Relaxed structures: TiMo2Pt

In TiMo2Pt, every Ti atom was replaced by Nb, Ta or W. Each began in the structure of TiMo2Pt, and the atoms and the lattice relaxed within its symmetry.

TiMo2Pt (Ama2), relaxed in PBEsol:
{"group": "Ama2", "cell": {"a": 4.961, "b": 7.061, "c": 6.965}, "sites": [["Mo", "4a", 0, 0, 0.4904], ["Mo", "4b", 0.25, 0.1165, 0.131], ["Pt", "4b", 0.25, 0.2346, 0.7509], ["Ti", "4b", 0.25, 0.3741, 0.3777]]}

WMo2Pt (Ama2), relaxed in PBEsol:
{"group": "Ama2", "cell": {"a": 4.947, "b": 7.037, "c": 7.037}, "sites": [["Mo", "4a", 0, 0, 0.4995], ["Mo", "4b", 0.25, 0.1246, 0.1251], ["Pt", "4b", 0.25, 0.2498, 0.75], ["W", "4b", 0.25, 0.3749, 0.3754]]}

WMo2Pt (Ama2), held on the lattice of TiMo2Pt, relaxed in r2SCAN:
{"group": "Ama2", "cell": {"a": 4.988, "b": 7.121, "c": 7.005}, "sites": [["Mo", "4a", 0, 0, 0.4998], ["Mo", "4b", 0.25, 0.1237, 0.1262], ["Pt", "4b", 0.25, 0.2499, 0.7499], ["W", "4b", 0.25, 0.3762, 0.3741]]}

WMo2Pt (Ama2), held on the lattice of TiMo2Pt, relaxed in PBEsol:
{"group": "Ama2", "cell": {"a": 4.961, "b": 7.061, "c": 6.964}, "sites": [["Mo", "4a", 0, 0, 0.4996], ["Mo", "4b", 0.25, 0.1238, 0.1261], ["Pt", "4b", 0.25, 0.25, 0.7499], ["W", "4b", 0.25, 0.3758, 0.3743]]}
